Relaxed structures: NiAu

One point defect at a time was put into NiAu: Ni vacancy; Au-on-Ni antisite; Ni-on-Au antisite. The perfect cell has 32 atoms. Its lattice was held, and the atoms relaxed.

NiAu (R-3m), spin-polarized, relaxed in PBE:
{"group": "R-3m", "cell": {"a": 2.811, "c": 12.87}, "sites": [["Au", "3a", 0, 0, 0], ["Ni", "3b", 0, 0, 0.5]]}

A neutral Ni vacancy in NiAu (R-3m), 32-atom cell, spin-polarized, relaxed in PBE:
{"group": "R-3m", "cell": {"a": 11.243, "c": 12.87}, "sites": [["Au", "3b", 0, 0, 0.5], ["Au", "9d", 0, 0.5, 0.5], ["Au", "18g", 0, 0.2485, 0.5], ["Au", "18h", 0.0828, 0.1655, 0.1577], ["Ni", "9e", 0, 0.5, 0], ["Ni", "18f", 0, 0.2644, 0], ["Ni", "18h", 0.0814, 0.1628, 0.6698]]}

A neutral Au-on-Ni antisite in NiAu (R-3m), 32-atom cell, spin-polarized, relaxed in PBE:
{"group": "R-3m", "cell": {"a": 11.243, "c": 12.87}, "sites": [["Au", "3a", 0, 0, 0], ["Au", "3b", 0, 0, 0.5], ["Au", "9d", 0, 0.5, 0.5], ["Au", "18g", 0, 0.2496, 0.5], ["Au", "18h", 0.0847, 0.1693, 0.1729], ["Ni", "9e", 0, 0.5, 0], ["Ni", "18f", 0, 0.2546, 0], ["Ni", "18h", 0.0849, 0.1698, 0.6651]]}

A neutral Ni-on-Au antisite in NiAu (R-3m), 32-atom cell, spin-polarized, relaxed in PBE:
{"group": "R-3m", "cell": {"a": 11.243, "c": 12.87}, "sites": [["Au", "9e", 0, 0.5, 0], ["Au", "18f", 0, 0.2448, 0], ["Au", "18h", 0.084, 0.1681, 0.6652], ["Ni", "3a", 0, 0, 0], ["Ni", "3b", 0, 0, 0.5], ["Ni", "9d", 0, 0.5, 0.5], ["Ni", "18g", 0, 0.2531, 0.5], ["Ni", "18h", 0.077, 0.1541, 0.164]]}
